Relaxed structures: FeCo8

A uniaxial stress strained FeCo8 along [100]. Positive strain is tensile. Indices refer to the conventional cell of the ordered crystal (I4/mmm). On the cubic axes of the simpler crystal in which Co and Fe aren't told apart, [100] is of the type <110>. The atoms and the rest of the lattice relaxed, so that the only stress is the imposed one.

FeCo8 (I4/mmm), -1.6% uniaxial strain along [100], spin-polarized, relaxed in PBEsol (VASP):
{"group": "Immm", "cell": {"a": 3.501, "b": 7.261, "c": 7.374}, "sites": [["Co", "4g", 0, 0.3353, 0], ["Co", "4i", 0, 0, 0.3363], ["Co", "8l", 0, 0.3314, 0.3307], ["Fe", "2a", 0, 0, 0]]}

FeCo8 (I4/mmm), -0.8% uniaxial strain along [100], spin-polarized, relaxed in PBEsol (VASP):
{"group": "Immm", "cell": {"a": 3.484, "b": 7.32, "c": 7.376}, "sites": [["Co", "4g", 0, 0.3356, 0], ["Co", "4i", 0, 0, 0.3361], ["Co", "8l", 0, 0.3312, 0.3308], ["Fe", "2a", 0, 0, 0]]}

FeCo8 (I4/mmm), +0.8% uniaxial strain along [100], spin-polarized, relaxed in PBEsol (VASP):
{"group": "Immm", "cell": {"a": 3.448, "b": 7.383, "c": 7.439}, "sites": [["Co", "4g", 0, 0.3357, 0], ["Co", "4i", 0, 0, 0.3362], ["Co", "8l", 0, 0.3311, 0.3308], ["Fe", "2a", 0, 0, 0]]}

FeCo8 (I4/mmm), +1.6% uniaxial strain along [100], spin-polarized, relaxed in PBEsol (VASP):
{"group": "Immm", "cell": {"a": 3.429, "b": 7.388, "c": 7.498}, "sites": [["Co", "4g", 0, 0.3355, 0], ["Co", "4i", 0, 0, 0.3365], ["Co", "8l", 0, 0.3312, 0.3306], ["Fe", "2a", 0, 0, 0]]}

FeCo8 (I4/mmm), +1.6% uniaxial strain along [100], other dimensions held, spin-polarized, relaxed in PBEsol (VASP):
{"group": "Immm", "cell": {"a": 3.466, "b": 7.379, "c": 7.498}, "sites": [["Co", "4g", 0, 0.3356, 0], ["Co", "4i", 0, 0, 0.3367], ["Co", "8l", 0, 0.3312, 0.3304], ["Fe", "2a", 0, 0, 0]]}
